CoPt2NiAl4 (I4mm)

The starting structure is that of NiAl (Pm-3m), with 1/2 of the Ni replaced by Pt and 1/4 of the Ni replaced by Co in one ordered arrangement.

We optimised the atoms and lattice with plane-wave PBEsol in VASP, keeping the symmetry. We then ran r2SCAN (VASP) on the result. For comparison we relaxed it with the machine-learned potential PET-OMat-S.

Computing times, on virtual CPUs of a shared Intel Xeon server
Method | k-points | One run
PBEsol (VASP) | 9×9×9 | 2.5 min on 2 CPUs
r2SCAN (VASP) | 9×9×9 | 12 min on 2 CPUs
PET-OMat-S | n/a | under 1 s on 1 CPU
One run is the wall time to compute the 8-atom cell from scratch, at fixed geometry with those k-points, plus any analysis of its bands, orbitals and charges, which differs between methods.

The density of states is a broadened average over interpolated bands, and can be 20% or more from the value at the Fermi level itself. Bulk CoPt2NiAl4 was computed with parallel spins. At its relaxed geometry under PBEsol, the lower of two antiparallel starts ends within 15 meV per magnetic atom, so the true order is left open.

The crystal is tetragonal (I4mm). Its primitive cell in POSCAR format:
CoPt2NiAl4
1.0
-4.0318 0 0
0 -4.0318 0
-2.0159 2.0159 6.425
Al Co Ni Pt
4 1 1 2
Direct
0.6257 0.8743 0.7487
0.1257 0.3743 0.7487
0.3733 0.1267 0.2533
0.8733 0.6267 0.2533
0.745 0.255 0.5099
0.5125 0.4875 0.975
0.9915 0.0085 0.0169
0.2529 0.7471 0.4942

Property | PBEsol | PET-OMat-S | r2SCAN
Formation energy (eV/atom) | −0.802 | −0.789 | n/a
Spin moment per atom (μB) | 0.07 | n/a | 0.12
Volume per atom (Å³) | 13.06 | 13.42 | n/a
Bulk modulus (GPa) | n/a | 160 | n/a
Density of states at E_F (states/eV per atom) | 0.42 | n/a | 0.35

It has no band gap in PBEsol, and the states at the Fermi level are mainly Co d, Pt d and Ni d. The force field EAM has no result, as it relaxes the parent to another structure.

At 0 K, PET-OMat-S finds no imaginary vibration in a supercell of 32 atoms.